Trigonal CoPt2Cu from first principles

The starting structure is a calculated one from the Alexandria database (agm003175905).

We optimised the atoms and lattice with plane-wave r2SCAN in our DFT code, keeping the symmetry. We then ran BEEF-vdW (VASP) on the result. For comparison we relaxed it with PBEsol (our DFT code) and the machine-learned potential PET-OMat-S.

Computing times, on virtual CPUs of a shared AMD EPYC server
Method | k-points | One run
r2SCAN (our DFT code) | 15×15×15 | 69 s on 4 CPUs
r2SCAN (VASP) | 15×15×15 | not given
PBEsol (our DFT code) | 15×15×15 | 1.9 min on 1 CPU
BEEF-vdW (VASP) | 15×15×15 | not given
r2SCAN (our DFT code, second run) | 15×15×15 | 1.9 min on 1 CPU
PET-OMat-S | n/a | under 1 s on 1 CPU
One run is the wall time to compute the 4-atom cell from scratch, at fixed geometry with those k-points, plus any analysis of its bands, orbitals and charges, which differs between methods.

The Fermi velocity is from interpolated bands, which at times puts it 10 to 20% too low. BEEF-vdW is a GGA with nonlocal correlation for dispersion forces, fitted with surface chemistry in mind. The density of states is a broadened average over interpolated bands, and can be 20% or more from the value at the Fermi level itself. Bulk CoPt2Cu was computed with parallel spins. At its relaxed geometry under PBEsol, the lower of two antiparallel starts ends about 20 meV per magnetic atom higher, and no other order was tried.

The crystal is trigonal (R-3m). Its primitive cell in extended XYZ format, in Å:
4
Lattice="2.7093 0 0 -1.3547 -2.3464 0 0 1.5642 -8.5281" pbc="T T T"
Co 0 0 0
Cu 1.355 0.782 -4.264
Pt 1.355 -0.782 -2.109
Pt 0 0 -6.419

At 0 K, PBEsol finds no imaginary vibration at the zone centre.

Property | r2SCAN | PBEsol | PET-OMat-S | BEEF-vdW
Formation energy (eV/atom) | −0.117 | −0.069 | −0.102 | n/a
Spin moment per atom (μB) | 0.63 | 0.58 | n/a | 0.58
Volume per atom (Å³) | 13.55 | 13.25 | 13.76 | n/a
Bulk modulus (GPa) | n/a | 239 | 197 | n/a
Density of states at E_F (states/eV per atom) | 0.73 | 0.86 | n/a | 0.90
Shear modulus (GPa) | n/a | 101 | 82 | n/a
Debye temperature from elasticity (K) | n/a | 353 | 320 | n/a
Highest phonon at Γ (cm⁻¹) | n/a | 252 | 236 | n/a
Mean Fermi velocity (10⁵ m/s) | 4.9 | 4.3 | n/a | 4.1

It has no band gap in r2SCAN, and the states at the Fermi level are mainly Co d and Pt d.